Relaxed structures: Al4P2AsSb

Films of Al4P2AsSb with (11-20) faces were cut to different thicknesses. Each has the bulk's composition, and bare surfaces. The in-plane lattice was held at the bulk's, and all atoms relaxed.

The (11-20) surface of Al4P2AsSb (R3m), 4.1 Å film, relaxed in r2SCAN:
16
Lattice="13.4041 0.0019 0 -1.2105 6.8684 0 0 0 15.0284" pbc="T T F"
Sb 9.238 5.374 5.989
As 3.151 1.918 6.32
P 6.749 0.273 6.479
P -0.444 3.582 6.48
Al 11.592 5.32 7.219
Al 8.938 0.265 7.267
Al 5.371 1.965 7.286
Al 1.737 3.632 7.276
Al 4.765 5.4 7.742
Al 2.342 0.198 7.752
Al 12.197 1.886 7.81
Al 8.333 3.699 7.762
P 0.161 0.148 8.548
P 6.143 3.707 8.549
As 2.546 5.352 8.708
Sb 9.844 1.94 9.04

The (11-20) surface of Al4P2AsSb (R3m), 4.1 Å film, relaxed in PBE:
16
Lattice="13.495 0.0019 0 -1.2187 6.915 0 0 0 15.0284" pbc="T T F"
Sb 9.303 5.418 5.967
As 3.172 1.932 6.283
P 6.795 0.271 6.464
P -0.444 3.613 6.464
Al 11.67 5.357 7.228
Al 8.994 0.261 7.282
Al 5.406 1.972 7.291
Al 1.749 3.657 7.285
Al 2.358 0.199 7.743
Al 8.385 3.719 7.746
Al 4.796 5.43 7.738
Al 12.28 1.899 7.8
P 0.166 0.155 8.564
P 6.186 3.728 8.565
As 2.563 5.39 8.746
Sb 9.912 1.961 9.061

The (11-20) surface of Al4P2AsSb (R3m), 6.1 Å film, relaxed in r2SCAN:
24
Lattice="13.4041 0.0019 0 -1.2105 6.8684 0 0 0 17.0569" pbc="T T F"
Sb 9.152 5.068 6.044
As 3.052 1.711 6.332
P 6.595 0.029 6.446
P -0.494 3.478 6.443
Al 8.881 0.227 6.774
Al 1.761 3.668 6.922
Al 11.647 5.386 6.928
Al 5.378 1.949 6.97
P 0.138 0.161 8.528
Al 2.512 0.627 8.528
Sb 9.855 1.912 8.528
Al 12.485 2.372 8.528
P 6.101 3.618 8.528
Al 8.459 4.151 8.528
As 2.533 5.335 8.528
Al 4.967 5.781 8.528
Al 5.378 1.949 10.087
Al 1.761 3.668 10.135
Al 11.647 5.386 10.129
Al 8.881 0.227 10.283
P 6.595 0.029 10.611
P -0.494 3.478 10.614
As 3.052 1.711 10.725
Sb 9.152 5.068 11.013

The (11-20) surface of Al4P2AsSb (R3m), 6.1 Å film, relaxed in PBE:
24
Lattice="13.495 0.0019 0 -1.2187 6.915 0 0 0 17.0569" pbc="T T F"
Sb 9.213 5.1 6.021
As 3.07 1.711 6.297
P 6.637 0.023 6.424
P -0.5 3.494 6.418
Al 8.939 0.225 6.785
Al 1.769 3.684 6.928
Al 11.725 5.413 6.938
Al 5.412 1.952 6.98
P 0.144 0.17 8.528
Al 2.531 0.648 8.528
Sb 9.928 1.948 8.528
Al 12.585 2.401 8.528
P 6.143 3.65 8.528
Al 8.51 4.206 8.528
As 2.555 5.381 8.528
Al 5.012 5.833 8.528
Al 5.412 1.952 10.077
Al 1.769 3.684 10.129
Al 11.725 5.413 10.119
Al 8.939 0.225 10.272
P 6.637 0.023 10.633
P -0.5 3.494 10.638
As 3.07 1.711 10.76
Sb 9.213 5.1 11.036

The (11-20) surface of Al4P2AsSb (R3m), 8.1 Å film, relaxed in r2SCAN:
32
Lattice="13.4041 0.0019 0 -1.2105 6.8684 0 0 0 19.0853" pbc="T T F"
Sb 9.173 5.093 5.901
As 3.045 1.713 6.312
P 6.585 0.015 6.501
P -0.494 3.472 6.517
Al 8.879 0.142 6.856
Al 11.586 5.332 7.041
Al 5.327 1.895 7.095
Al 1.753 3.615 7.069
Al 8.411 4.039 8.253
Al 2.476 0.545 8.4
Al 12.437 2.281 8.491
Al 4.952 5.712 8.5
P 0.127 0.109 8.564
Sb 9.808 1.843 8.592
P 6.084 3.567 8.561
As 2.513 5.285 8.634
P 6.69 0.133 10.525
As 3.118 1.851 10.451
P -0.479 3.544 10.521
Sb 9.202 5.277 10.493
Al 5.557 2.278 10.585
Al 11.832 5.716 10.595
Al 1.871 3.979 10.685
Al 9.017 0.605 10.832
Al 2.358 0.18 12.016
Al 12.191 1.897 12.044
Al 4.722 5.33 11.99
Al 8.274 3.577 12.229
P 0.111 0.038 12.568
P 5.98 3.449 12.584
As 2.44 5.147 12.774
Sb 9.778 1.658 13.185

The (11-20) surface of Al4P2AsSb (R3m), 8.1 Å film, relaxed in PBE:
32
Lattice="13.495 0.0019 0 -1.2187 6.915 0 0 0 19.0853" pbc="T T F"
Sb 9.235 5.131 5.856
As 3.064 1.717 6.263
P 6.629 0.011 6.479
P -0.501 3.489 6.496
Al 8.939 0.133 6.87
Al 5.357 1.898 7.105
Al 1.761 3.626 7.078
Al 11.655 5.355 7.051
Al 8.467 4.076 8.226
Al 2.492 0.557 8.382
Al 12.529 2.303 8.492
Al 4.996 5.757 8.498
P 0.13 0.116 8.558
Sb 9.876 1.866 8.606
P 6.13 3.596 8.556
As 2.534 5.329 8.64
As 3.143 1.871 10.445
P 6.739 0.139 10.529
P -0.479 3.573 10.527
Sb 9.266 5.324 10.479
Al 5.606 2.3 10.587
Al 11.919 5.76 10.594
Al 1.882 4.015 10.703
Al 9.076 0.619 10.86
Al 2.37 0.169 12.007
Al 12.264 1.898 12.035
Al 4.748 5.355 11.98
Al 8.33 3.591 12.215
P 0.108 0.032 12.589
P 6.02 3.469 12.606
As 2.454 5.175 12.822
Sb 9.845 1.673 13.229

The (11-20) surface of Al4P2AsSb (R3m), 10.1 Å film, relaxed in r2SCAN:
40
Lattice="13.4041 0.0019 0 -1.2105 6.8684 0 0 0 21.1137" pbc="T T F"
Sb 9.167 5.034 5.927
As 3.028 1.678 6.367
P -0.509 3.455 6.539
P 5.343 6.847 6.52
Al 8.855 0.105 6.771
Al 5.317 1.867 7.115
Al 1.737 3.598 7.054
Al 11.581 5.318 7.058
Al 8.41 4.012 8.307
Sb 9.819 1.824 8.432
Al 2.477 0.539 8.485
Al 12.433 2.276 8.534
Al 4.933 5.695 8.543
P 0.123 0.108 8.588
P 6.075 3.554 8.58
As 2.509 5.28 8.586
P 6.64 0.077 10.557
Al 8.968 0.534 10.557
As 3.094 1.791 10.557
Al 5.554 2.254 10.557
P -0.481 3.508 10.557
Al 1.867 3.946 10.557
Sb 9.181 5.208 10.557
Al 11.82 5.685 10.557
P 0.123 0.108 12.525
P 6.075 3.554 12.534
As 2.509 5.28 12.528
Al 2.477 0.539 12.628
Al 12.433 2.276 12.58
Al 4.933 5.695 12.571
Sb 9.819 1.824 12.682
Al 8.41 4.012 12.807
Al 5.317 1.867 13.999
Al 1.737 3.598 14.06
Al 11.581 5.318 14.056
Al 8.855 0.105 14.343
P -0.509 3.455 14.575
P 5.343 6.847 14.594
As 3.028 1.678 14.746
Sb 9.167 5.034 15.187

The (11-20) surface of Al4P2AsSb (R3m), 10.1 Å film, relaxed in PBE:
40
Lattice="13.495 0.0019 0 -1.2187 6.915 0 0 0 21.1137" pbc="T T F"
Sb 9.229 5.063 5.886
As 3.047 1.68 6.318
P -0.518 3.47 6.509
P 5.374 6.889 6.489
Al 8.912 0.095 6.767
Al 1.743 3.61 7.05
Al 5.348 1.871 7.12
Al 11.65 5.341 7.064
Al 8.466 4.049 8.287
Sb 9.889 1.846 8.419
Al 2.492 0.551 8.466
Al 12.524 2.297 8.525
Al 4.975 5.74 8.533
P 0.125 0.113 8.579
P 6.119 3.584 8.571
As 2.53 5.322 8.572
P 6.687 0.083 10.557
Al 9.028 0.543 10.557
As 3.118 1.806 10.557
Al 5.6 2.274 10.557
P -0.483 3.536 10.557
Al 1.878 3.976 10.557
Sb 9.247 5.248 10.557
Al 11.907 5.727 10.557
P 0.125 0.113 12.535
P 6.119 3.584 12.542
As 2.53 5.322 12.542
Al 2.492 0.551 12.648
Al 12.524 2.297 12.589
Al 4.975 5.74 12.581
Sb 9.889 1.846 12.694
Al 8.466 4.049 12.826
Al 5.348 1.871 13.994
Al 1.743 3.61 14.064
Al 11.65 5.341 14.05
Al 8.912 0.095 14.346
P -0.518 3.47 14.605
P 5.374 6.889 14.624
As 3.047 1.68 14.796
Sb 9.229 5.063 15.228
